Relaxed structures: NaSr2InBr6

One point defect at a time was put into NaSr2InBr6: Br vacancy (site 1 of 2); Sr vacancy (site 2 of 2). The perfect cell has 30 atoms. Its lattice was held, and the atoms relaxed.

NaSr2InBr6 (R3), relaxed in LDA (SIESTA) (doubtful: it relaxed to a cell whose proportions differ from the given one's by over 8%):
{"group": "R3", "cell": {"a": 7.804, "c": 17.923}, "sites": [["Br", "9b", 0.0326, 0.7419, 0.8959], ["Br", "9b", 0.0511, 0.3628, 0.0716], ["In", "3a", 0, 0, 0.5283], ["Na", "3a", 0, 0, 0.0063], ["Sr", "3a", 0, 0, 0.2951], ["Sr", "3a", 0, 0, 0.7789]]}

A neutral Br vacancy (site 1 of 2) in NaSr2InBr6 (R3), 30-atom cell, spin-polarized, relaxed in r2SCAN (VASP):
29
Lattice="-7.8311 0 0 3.9155 -6.7819 0 0 0 20.671" pbc="T T T"
Na 3.914 -6.778 0.002
Br -5.14 -4.364 1.356
Br -1.499 -2.239 1.405
Br -5.158 -0.154 1.386
Sr -0.003 -4.519 2.758
In -3.955 -2.286 3.735
Br 1.442 -6.386 4.768
Br -2.246 -4.812 4.85
Br 0.795 -2.471 4.947
Sr -3.893 -6.762 6.457
Na 0.097 -4.693 6.777
Br -5.098 -4.457 8.066
Br -5.246 -0.027 8.14
Sr -3.878 -2.227 9.733
In -0.343 -0.37 10.134
Br -2.537 -4.066 11.692
Br -6.207 -2.437 11.691
Br -2.951 -0.158 11.788
Sr -0.007 -4.47 13.249
Na -3.911 -2.265 13.767
Br -1.197 -6.623 15.135
Br 2.449 -4.464 15.139
Br -1.244 -2.385 15.161
Sr -3.906 -6.748 16.524
In 0.006 -4.501 17.465
Br -2.998 -4.695 18.645
Br -6.486 -1.797 18.63
Br -2.235 -0.232 18.641
Sr -3.913 -2.24 20.141

A neutral Br vacancy (site 1 of 2) in NaSr2InBr6 (R3), 30-atom cell, spin-polarized, relaxed in PBEsol (GPAW):
29
Lattice="-7.7627 0 0 3.8814 -6.7227 0 0 0 20.3827" pbc="T T T"
Na 3.869 -6.718 0.021
Br -5.097 -4.302 1.345
Br -1.516 -2.232 1.387
Br -5.102 -0.174 1.383
Sr -0.009 -4.48 2.726
In -3.914 -2.267 3.631
Br 1.399 -6.348 4.707
Br -2.218 -4.716 4.812
Br 0.856 -2.462 4.866
Sr -3.856 -6.713 6.322
Na 0.119 -4.634 6.739
Br -5.012 -4.462 7.996
Br -5.252 -0.017 8.072
Sr -3.831 -2.195 9.59
In -0.263 -0.29 10.001
Br -2.567 -4.086 11.522
Br -6.155 -2.384 11.519
Br -2.887 -0.178 11.636
Sr -0.016 -4.434 13.02
Na -3.876 -2.253 13.593
Br -1.192 -6.536 14.925
Br 2.387 -4.439 14.931
Br -1.214 -2.388 14.948
Sr -3.882 -6.692 16.291
In -0.006 -4.466 17.172
Br -2.955 -4.665 18.379
Br -6.466 -1.802 18.366
Br -2.232 -0.201 18.373
Sr -3.89 -2.221 19.831

A neutral Br vacancy (site 1 of 2) in NaSr2InBr6 (R3), 30-atom cell, spin-polarized, relaxed in LDA (SIESTA) (doubtful: it relaxed to a cell whose proportions differ from the given one's by over 8%):
29
Lattice="-7.8037 0 0 3.9018 -6.7582 0 0 0 17.9225" pbc="T T T"
Na -0.061 -0.002 0.065
Br -4.945 -4.297 1.318
Br -1.67 -2.108 1.295
Br -5.222 -0.313 1.3
Sr -0.027 -4.485 2.025
In -3.964 -2.215 3.565
Br 1.345 -6.24 4.091
Br 0.755 -2.436 4.139
Br -2.128 -4.661 4.176
Sr -3.86 -6.666 5.415
Na 0.117 -4.47 6.01
Br -5.05 -4.451 7.069
Br -1.322 -6.606 7.196
Sr -3.647 -2.13 8.247
In -0.15 -0.337 8.838
Br -2.739 -4.229 10.138
Br -6.04 -2.322 10.149
Br -2.663 -0.39 10.489
Sr 0.005 -4.527 11.206
Na -3.918 -2.355 12.245
Br -1.037 -6.539 13.221
Br -1.239 -2.701 13.242
Br 2.188 -4.382 13.268
Sr -0.04 -0.03 13.872
In -0.064 -4.546 15.502
Br -3.133 -4.782 15.991
Br -6.57 -1.738 16.019
Br -2.182 -0.304 15.978
Sr -3.958 -2.255 17.258

A neutral Sr vacancy (site 2 of 2) in NaSr2InBr6 (R3), 30-atom cell, relaxed in r2SCAN (VASP):
29
Lattice="-7.8311 0 0 3.9155 -6.7819 0 0 0 20.671" pbc="T T T"
Na 0 0 0.114
Br -5.127 -4.15 1.486
Br -1.673 -2.365 1.486
Br -4.946 -0.266 1.486
Sr 0 -4.521 3.23
In -3.916 -2.261 3.394
Br -2.75 -4.26 4.563
Br -6.23 -2.271 4.563
Br -2.767 -0.252 4.563
Br -1.392 -6.746 8.013
Br 2.622 -4.614 8.013
Br -1.23 -2.204 8.013
Na 0 -4.521 9.175
Sr -3.916 -2.261 9.352
In 0 0 9.756
Br -2.386 -3.988 11.53
Br -6.176 -2.722 11.53
Br -3.185 -0.073 11.53
Sr 0 -4.521 13.236
Na -3.916 -2.261 13.421
Br -1.184 -6.692 15.186
Br 2.472 -4.461 15.186
Br -1.288 -2.41 15.186
Sr 0 0 16.516
In 0 -4.521 17.338
Br -2.939 -4.8 18.75
Br -6.603 -1.837 18.75
Br -2.205 -0.146 18.75
Sr -3.916 -2.261 19.965

A neutral Sr vacancy (site 2 of 2) in NaSr2InBr6 (R3), 30-atom cell, relaxed in PBEsol (GPAW):
29
Lattice="-7.7627 0 0 3.8814 -6.7227 0 0 0 20.3827" pbc="T T T"
Na 0 0 0.15
Br -5.096 -4.092 1.436
Br -1.671 -2.367 1.436
Br -4.877 -0.263 1.436
Sr 0 -4.482 3.179
In -3.881 -2.241 3.306
Br -2.719 -4.227 4.497
Br -6.182 -2.255 4.497
Br -2.743 -0.241 4.497
Br -1.409 -6.704 7.919
Br 2.63 -4.591 7.919
Br -1.22 -2.15 7.919
Na 0 -4.482 9.035
Sr -3.881 -2.241 9.23
In 0 0 9.667
Br -2.383 -3.987 11.369
Br -6.143 -2.665 11.369
Br -3.118 -0.07 11.369
Sr 0 -4.482 13.053
Na -3.881 -2.241 13.243
Br -1.163 -6.622 14.994
Br 2.435 -4.419 14.994
Br -1.272 -2.404 14.994
Sr 0 0 16.288
In 0 -4.482 17.085
Br -2.881 -4.777 18.489
Br -6.578 -1.839 18.489
Br -2.185 -0.106 18.489
Sr -3.881 -2.241 19.637

A neutral Sr vacancy (site 2 of 2) in NaSr2InBr6 (R3), 30-atom cell, relaxed in LDA (SIESTA):
29
Lattice="-7.8037 0 0 3.9018 -6.7582 0 0 0 17.9225" pbc="T T T"
Na 0 0 0.721
Br -5.277 -4.025 1.155
Br -1.68 -2.558 1.155
Br -4.749 -0.176 1.155
In -3.902 -2.253 2.901
Sr 0 -4.505 3.139
Br -2.896 -4.379 4.067
Br -6.246 -2.061 4.067
Br -2.564 -0.319 4.067
Br -1.446 -6.583 6.65
Br 2.523 -4.719 6.65
Br -1.076 -2.214 6.65
Sr -3.902 -2.253 7.67
Na 0 -4.505 7.865
In 0 0 8.459
Br -2.374 -3.981 9.842
Br -6.163 -2.712 9.842
Br -3.169 -0.065 9.842
Sr 0 -4.505 11.579
Na -3.902 -2.253 11.642
Br -5.318 -4.222 13.365
Br -1.488 -2.495 13.365
Br -4.899 -0.042 13.365
Sr 0 0 14.201
In 0 -4.505 15.491
Br -2.879 -4.965 16.402
Br -6.762 -1.783 16.402
Br -2.065 -0.011 16.402
Sr -3.902 -2.253 16.871
